Computed properties of TbPdC2 (Amm2)

TbPdC2 was built from TbNiC2 (Amm2) by replacing Ni by Pd.

We optimised the atoms and lattice with plane-wave PBEsol in our DFT code, keeping the symmetry. We then ran PBEsol+U (VASP; U = 6 eV on Tb f) on the result. For comparison we relaxed it with the machine-learned potential SevenNet-0.

Computing times, on virtual CPUs of a shared AMD EPYC server
Method | k-points | One run
PBEsol (our DFT code) | 11×11×11 | 1.9 min on 2 CPUs
PBEsol+U (VASP) | 11×11×11 | not given
r2SCAN (our DFT code) | 11×11×11 | 88 s on 4 CPUs
MS-B86bl (VASP) | 11×11×11 | not given
SevenNet-0 | n/a | under 1 s on 1 CPU
One run is the wall time to compute the 4-atom cell from scratch, at fixed geometry with those k-points, plus any analysis of its bands, orbitals and charges, which differs between methods.

The formation energy's elemental references include diamond-cubic C. PBEsol: Without U the 4f levels lie too near the Fermi level. PBEsol+U: An open 4f shell can settle in one of several states. Bulk TbPdC2 was computed with parallel spins. At its relaxed geometry under PBEsol, the lower of two antiparallel starts ends within 15 meV per magnetic atom, so the true order is left open.

data_TbPdC2
_symmetry_space_group_name_H-M 'Amm2'
_symmetry_Int_Tables_number 38
_cell_length_a 3.534
_cell_length_b 4.751
_cell_length_c 6.393
_cell_angle_alpha 90
_cell_angle_beta 90
_cell_angle_gamma 90
loop_
_atom_site_label
_atom_site_fract_x
_atom_site_fract_y
_atom_site_fract_z
C1 0.5 0.1425 0.2981
Pd1 0.5 0 0.6131
Tb1 0 0 0.0018

Property | PBEsol | PBEsol+U | SevenNet-0
Formation energy (eV/atom) | −0.232 | n/a | −0.267
Spin moment per atom (μB) | 1.45 | 1.55 | n/a
Volume per atom (Å³) | 13.42 | n/a | 13.92
Bulk modulus (GPa) | n/a | n/a | 129

It has no band gap in PBEsol, and the states at the Fermi level are mainly Tb f. The hybrid HSE06 in our DFT code has no result, as its electronic state failed the program's own checks.

At 0 K, SevenNet-0 finds a vibration that is very soft or unstable.